Relaxed structures: ThRuSi3

One point defect at a time was put into ThRuSi3: Si vacancy (5-fold site); Ru-on-Th antisite; H interstitial. The perfect cell has 25 atoms. Its lattice was held, and the atoms relaxed.

A neutral Si vacancy (5-fold site) in ThRuSi3 (I4mm), 25-atom cell, relaxed in r2SCAN:
{"group": "I4", "cell": {"a": 9.452, "c": 9.906}, "sites": [["Ru", "2a", 0, 0, 0.7456], ["Ru", "8c", 0.0991, 0.7014, 0.2373], ["Si", "4b", 0, 0.5, 0.1331], ["Si", "8c", 0.096, 0.701, 0.4738], ["Si", "8c", 0.1039, 0.1949, 0.6346], ["Si", "8c", 0.1112, 0.2218, 0.1348], ["Th", "2a", 0, 0, 0.3968], ["Th", "8c", 0.0959, 0.7053, 0.8987]]}

A neutral Si vacancy (5-fold site) in ThRuSi3 (I4mm), 25-atom cell, relaxed in PBEsol:
{"group": "I4", "cell": {"a": 9.391, "c": 9.829}, "sites": [["Ru", "2a", 0, 0, 0.7503], ["Ru", "8c", 0.099, 0.7022, 0.2383], ["Si", "4b", 0, 0.5, 0.1331], ["Si", "8c", 0.0971, 0.701, 0.4758], ["Si", "8c", 0.1017, 0.1961, 0.6356], ["Si", "8c", 0.1072, 0.214, 0.1315], ["Th", "2a", 0, 0, 0.3976], ["Th", "8c", 0.0973, 0.7034, 0.8967]]}

A neutral Ru-on-Th antisite in ThRuSi3 (I4mm), 25-atom cell, relaxed in r2SCAN:
25
Lattice="-6.3405 2.1135 4.9532 -6.3405 2.1135 -4.9532 -2.1135 -6.3405 -4.9532" pbc="T T T"
Si -6.297 -4.33 -7.692
Si -8.462 -2.165 -7.592
Th -6.368 -2.152 -4.964
Th -6.354 2.056 -4.986
Ru -10.702 -1.049 -4.458
Si -4.213 -4.284 -4.241
Si -8.532 -4.171 -4.232
Si -8.503 -0.086 -4.189
Si -6.353 -4.241 -2.68
Si -8.443 -2.195 -2.681
Si -6.363 -0.072 -2.661
Si -8.451 2.007 -2.661
Si -4.255 -2.233 -2.645
Si -10.49 0.036 -2.465
Ru -6.333 -2.151 -1.57
Ru -2.175 -2.163 -1.569
Ru -10.56 -2.131 -1.633
Ru -6.316 2.044 -1.623
Ru -10.576 2.134 -1.587
Th -8.453 0.018 0.004
Th -4.251 0.007 -0.036
Si -6.412 -2.097 0.781
Si -10.528 2.112 0.755
Si -6.373 -0.064 2.33
Si -8.487 2.058 2.265

A neutral Ru-on-Th antisite in ThRuSi3 (I4mm), 25-atom cell, relaxed in PBEsol:
25
Lattice="-6.2998 2.0999 4.9146 -6.2998 2.0999 -4.9146 -2.0999 -6.2998 -4.9146" pbc="T T T"
Si -6.275 -4.287 -7.624
Si -8.419 -2.155 -7.535
Th -6.333 -2.139 -4.948
Ru -10.599 -1.064 -4.454
Si -4.19 -4.257 -4.204
Si -8.477 -4.154 -4.178
Si -8.439 -0.069 -4.141
Si -6.319 -4.209 -2.673
Si -8.388 -2.17 -2.652
Si -4.223 -2.211 -2.63
Si -6.318 -0.072 -2.64
Si -8.399 2.014 -2.648
Si -10.471 0.041 -2.45
Ru -10.499 -2.119 -1.618
Ru -6.287 2.03 -1.594
Ru -10.499 2.134 -1.562
Ru -2.153 -2.158 -1.548
Ru -6.286 -2.141 -1.543
Th -4.219 0.003 -0.06
Th -8.396 0.004 -0.02
Si -6.357 -2.096 0.797
Si -10.465 2.084 0.766
Si -6.323 -0.055 2.31
Si -8.424 2.038 2.252
Th -6.311 2.045 4.863

A neutral H interstitial in ThRuSi3 (I4mm), 25-atom cell, relaxed in r2SCAN:
26
Lattice="-6.3405 2.1135 4.9532 -6.3405 2.1135 -4.9532 -2.1135 -6.3405 -4.9532" pbc="T T T"
Si -8.44 -2.179 -7.673
Si -6.345 -4.26 -7.607
H -8.457 -1.248 -5.365
Th -10.612 -2.165 -4.931
Th -6.302 -2.176 -4.94
Si -4.218 -4.261 -4.204
Si -8.454 0.06 -4.118
Si -6.351 -4.263 -2.658
Si -8.456 -2.131 -2.655
Si -4.232 -2.148 -2.655
Si -10.595 -0.035 -2.656
Si -6.32 -0.037 -2.66
Si -8.452 2.18 -2.64
Ru -10.573 -2.151 -1.596
Ru -6.339 -2.151 -1.596
Ru -2.112 -2.192 -1.597
Ru -10.566 2.08 -1.589
Ru -6.338 2.078 -1.595
Th -8.45 -0.03 -0.004
Th -4.235 -0.023 0.003
Th -12.668 4.193 -0.017
Si -6.339 -2.143 0.75
Si -10.572 2.069 0.764
Si -6.346 2.084 0.757
Si -6.331 -0.038 2.291
Si -8.449 2.077 2.296

A neutral H interstitial in ThRuSi3 (I4mm), 25-atom cell, relaxed in PBEsol:
26
Lattice="-6.2998 2.0999 4.9146 -6.2998 2.0999 -4.9146 -2.0999 -6.2998 -4.9146" pbc="T T T"
Si -8.384 -2.162 -7.61
Si -6.304 -4.227 -7.546
H -8.403 -1.312 -5.366
Th -6.259 -2.155 -4.921
Th -10.547 -2.147 -4.913
Si -4.192 -4.23 -4.156
Si -8.4 0.054 -4.083
Si -6.313 -4.233 -2.638
Si -8.402 -2.107 -2.639
Si -4.206 -2.136 -2.631
Si -10.52 -0.031 -2.636
Si -6.284 -0.034 -2.637
Si -8.398 2.151 -2.618
Ru -2.099 -2.174 -1.572
Ru -10.504 -2.132 -1.572
Ru -6.301 -2.134 -1.571
Ru -10.499 2.07 -1.564
Ru -6.297 2.066 -1.571
Th -8.396 -0.027 -0.02
Th -4.207 -0.02 -0.017
Si -6.297 -2.125 0.759
Si -10.503 2.061 0.775
Si -6.305 2.075 0.766
Si -6.291 -0.032 2.275
Si -8.396 2.067 2.282
Th -6.289 2.07 4.879
